Relaxed structures: Ga8P7As

Biaxial strain was applied to Ga8P7As in the (111) plane. Positive strain is tensile. The atoms and the rest of the lattice relaxed, so that the only stress is the imposed one.

Ga8P7As (F-43m), +0.75% biaxial strain in the (111) plane, relaxed in PBE (Quantum ESPRESSO) (doubtful):
{"group": "R3m", "cell": {"a": 7.882, "c": 19.11}, "sites": [["As", "3a", 0, 0, 0.2497], ["Ga", "3a", 0, 0, 0.3776], ["Ga", "3a", 0, 0, 0.875], ["Ga", "9b", 0.0004, 0.5002, 0.3753], ["Ga", "9b", 0.17, 0.34, 0.2078], ["P", "3a", 0, 0, 0.7498], ["P", "9b", 0.1667, 0.3334, 0.0831], ["P", "9b", 0.1667, 0.3334, 0.5832]]}

Ga8P7As (F-43m), +1.5% biaxial strain in the (111) plane, relaxed in PBE (Quantum ESPRESSO) (doubtful):
{"group": "R3m", "cell": {"a": 7.941, "c": 19.053}, "sites": [["As", "3a", 0, 0, 0.2493], ["Ga", "3a", 0, 0, 0.3777], ["Ga", "3a", 0, 0, 0.8752], ["Ga", "9b", 0.0004, 0.5002, 0.3755], ["Ga", "9b", 0.17, 0.34, 0.208], ["P", "3a", 0, 0, 0.7496], ["P", "9b", 0.1667, 0.3334, 0.583], ["P", "9b", 0.1667, 0.3335, 0.0829]]}

Ga8P7As (F-43m), +2.25% biaxial strain in the (111) plane, relaxed in PBE (Quantum ESPRESSO) (doubtful):
{"group": "R3m", "cell": {"a": 7.999, "c": 18.996}, "sites": [["As", "3a", 0, 0, 0.751], ["Ga", "3a", 0, 0, 0.1246], ["Ga", "3a", 0, 0, 0.6221], ["Ga", "9b", 0.0067, 0.5033, 0.1251], ["Ga", "9b", 0.1668, 0.3337, 0.9576], ["P", "3a", 0, 0, 0.2506], ["P", "9b", 0.0003, 0.5001, 0.2506], ["P", "9b", 0.1667, 0.3334, 0.0839]]}

Ga8P7As (F-43m), +2.25% biaxial strain in the (111) plane, other dimensions held, relaxed in PBE (Quantum ESPRESSO) (doubtful):
{"group": "R3m", "cell": {"a": 7.999, "c": 19.163}, "sites": [["As", "3a", 0, 0, 0.7507], ["Ga", "3a", 0, 0, 0.1248], ["Ga", "3a", 0, 0, 0.6223], ["Ga", "9b", 0.0066, 0.5033, 0.1253], ["Ga", "9b", 0.1669, 0.3337, 0.9578], ["P", "3a", 0, 0, 0.2504], ["P", "9b", 0.0002, 0.5001, 0.2504], ["P", "9b", 0.1667, 0.3334, 0.0837]]}
